Relaxed structures: Cu2HgSiSeS2Te

A uniaxial stress strained Cu2HgSiSeS2Te along [001]. Positive strain is tensile. Indices refer to the conventional cell of the ordered crystal (Cm). The atoms and the rest of the lattice relaxed, so that the only stress is the imposed one.

Cu2HgSiSeS2Te (Cm), relaxed in PBEsol:
{"group": "Cm", "cell": {"a": 8.05, "b": 7.987, "c": 6.648, "beta": 126.07}, "sites": [["Cu", "4b", 0.4876, 0.2623, 0.9767], ["Hg", "2a", 0.0036, 0.5, 0.5187], ["S", "4b", 0.1452, 0.2185, 0.783], ["Se", "2a", 0.1027, 0, 0.2528], ["Si", "2a", 0.0327, 0, 0.5432], ["Te", "2a", 0.1492, 0.5, 0.2391]]}

Cu2HgSiSeS2Te (Cm), +1% uniaxial strain along [001], relaxed in HSE06:
{"group": "Cm", "cell": {"a": 8.171, "b": 8.028, "c": 6.822, "beta": 126.26}, "sites": [["Cu", "4b", 0.0109, 0.2369, 0.0215], ["Hg", "2a", 0.4996, 0, 0.4934], ["S", "4b", 0.3596, 0.2833, 0.2248], ["Se", "2a", 0.3939, 0.5, 0.7326], ["Si", "2a", 0.4666, 0.5, 0.4542], ["Te", "2a", 0.3452, 0, 0.7539]]}

Cu2HgSiSeS2Te (Cm), +1% uniaxial strain along [001], relaxed in PBEsol:
{"group": "Cm", "cell": {"a": 8.045, "b": 7.946, "c": 6.716, "beta": 126.18}, "sites": [["Cu", "4b", 0.4879, 0.2632, 0.9762], ["Hg", "2a", 0.0053, 0.5, 0.5184], ["S", "4b", 0.1444, 0.2188, 0.7829], ["Se", "2a", 0.1032, 0, 0.2553], ["Si", "2a", 0.0325, 0, 0.5426], ["Te", "2a", 0.1484, 0.5, 0.2388]]}

Cu2HgSiSeS2Te (Cm), +1% uniaxial strain along [001], relaxed in r2SCAN:
{"group": "Cm", "cell": {"a": 8.141, "b": 8.046, "c": 6.753, "beta": 126.41}, "sites": [["Cu", "4b", 0.4891, 0.2622, 0.9776], ["Hg", "2a", 0.0001, 0.5, 0.5092], ["S", "4b", 0.1438, 0.2165, 0.7807], ["Se", "2a", 0.1016, 0, 0.2589], ["Si", "2a", 0.0341, 0, 0.5466], ["Te", "2a", 0.1521, 0.5, 0.2421]]}

Cu2HgSiSeS2Te (Cm), +2% uniaxial strain along [001], relaxed in HSE06:
{"group": "Cm", "cell": {"a": 8.169, "b": 7.989, "c": 6.887, "beta": 126.36}, "sites": [["Cu", "4b", 0.4878, 0.2635, 0.9778], ["Hg", "2a", 0.0055, 0, 0.5065], ["S", "4b", 0.1348, 0.283, 0.7748], ["Se", "2a", 0.1636, 0, 0.2695], ["Si", "2a", 0.0123, 0.5, 0.5453], ["Te", "2a", 0.0928, 0.5, 0.2466]]}

Cu2HgSiSeS2Te (Cm), +2% uniaxial strain along [001], relaxed in PBEsol:
{"group": "Cm", "cell": {"a": 8.04, "b": 7.906, "c": 6.782, "beta": 126.3}, "sites": [["Cu", "4b", 0.0119, 0.2359, 0.0243], ["Hg", "2a", 0.4929, 0, 0.4819], ["S", "4b", 0.3565, 0.2809, 0.2173], ["Se", "2a", 0.3962, 0.5, 0.7423], ["Si", "2a", 0.4678, 0.5, 0.4578], ["Te", "2a", 0.3525, 0, 0.7615]]}

Cu2HgSiSeS2Te (Cm), +2% uniaxial strain along [001], relaxed in r2SCAN:
{"group": "Cm", "cell": {"a": 8.136, "b": 8.005, "c": 6.82, "beta": 126.52}, "sites": [["Cu", "4b", 0.0108, 0.2368, 0.023], ["Hg", "2a", 0.4978, 0, 0.4907], ["S", "4b", 0.3572, 0.2832, 0.2196], ["Se", "2a", 0.3976, 0.5, 0.7384], ["Si", "2a", 0.4662, 0.5, 0.454], ["Te", "2a", 0.3488, 0, 0.7584]]}

Cu2HgSiSeS2Te (Cm), +3% uniaxial strain along [001], relaxed in HSE06:
{"group": "Cm", "cell": {"a": 8.168, "b": 7.953, "c": 6.891, "beta": 125.77}, "sites": [["Cu", "4b", 0.4865, 0.2639, 0.9772], ["Hg", "2a", 0.0044, 0, 0.5063], ["S", "4b", 0.1349, 0.2826, 0.7744], ["Se", "2a", 0.1659, 0, 0.2717], ["Si", "2a", 0.0122, 0.5, 0.545], ["Te", "2a", 0.094, 0.5, 0.247]]}

Cu2HgSiSeS2Te (Cm), +3% uniaxial strain along [001], relaxed in PBEsol:
{"group": "Cm", "cell": {"a": 8.037, "b": 7.867, "c": 6.791, "beta": 125.77}, "sites": [["Cu", "4b", 0.4866, 0.2649, 0.9752], ["Hg", "2a", 0.0091, 0, 0.5175], ["S", "4b", 0.1398, 0.2805, 0.7826], ["Se", "2a", 0.156, 0, 0.2599], ["Si", "2a", 0.0099, 0.5, 0.542], ["Te", "2a", 0.0917, 0.5, 0.2384]]}

Cu2HgSiSeS2Te (Cm), +3% uniaxial strain along [001], relaxed in r2SCAN:
{"group": "Cm", "cell": {"a": 8.134, "b": 7.966, "c": 6.834, "beta": 126.06}, "sites": [["Cu", "4b", 0.4868, 0.2639, 0.9764], ["Hg", "2a", 0.0052, 0, 0.5088], ["S", "4b", 0.1381, 0.2828, 0.7802], ["Se", "2a", 0.1613, 0, 0.2641], ["Si", "2a", 0.0121, 0.5, 0.5457], ["Te", "2a", 0.091, 0.5, 0.2415]]}

Cu2HgSiSeS2Te (Cm), +3% uniaxial strain along [001], other dimensions held, relaxed in HSE06:
{"group": "Cm", "cell": {"a": 8.265, "b": 8.073, "c": 6.893, "beta": 126.28}, "sites": [["Cu", "4b", 0.4868, 0.2627, 0.9782], ["Hg", "2a", 0.0022, 0, 0.5], ["S", "4b", 0.1348, 0.2836, 0.7747], ["Se", "2a", 0.1669, 0, 0.2714], ["Si", "2a", 0.0136, 0.5, 0.548], ["Te", "2a", 0.0935, 0.5, 0.2478]]}

Cu2HgSiSeS2Te (Cm), +3% uniaxial strain along [001], other dimensions held, relaxed in PBEsol:
{"group": "Cm", "cell": {"a": 8.136, "b": 7.987, "c": 6.798, "beta": 126.31}, "sites": [["Cu", "4b", 0.4867, 0.2636, 0.9762], ["Hg", "2a", 0.0082, 0, 0.5132], ["S", "4b", 0.1394, 0.2813, 0.7828], ["Se", "2a", 0.1565, 0, 0.2587], ["Si", "2a", 0.011, 0.5, 0.5443], ["Te", "2a", 0.0914, 0.5, 0.239]]}

Cu2HgSiSeS2Te (Cm), +3% uniaxial strain along [001], other dimensions held, relaxed in r2SCAN:
{"group": "Cm", "cell": {"a": 8.231, "b": 8.087, "c": 6.835, "beta": 126.57}, "sites": [["Cu", "4b", 0.4869, 0.2626, 0.9776], ["Hg", "2a", 0.0032, 0, 0.5026], ["S", "4b", 0.1379, 0.2837, 0.7806], ["Se", "2a", 0.1624, 0, 0.2633], ["Si", "2a", 0.0136, 0.5, 0.5488], ["Te", "2a", 0.0906, 0.5, 0.2421]]}
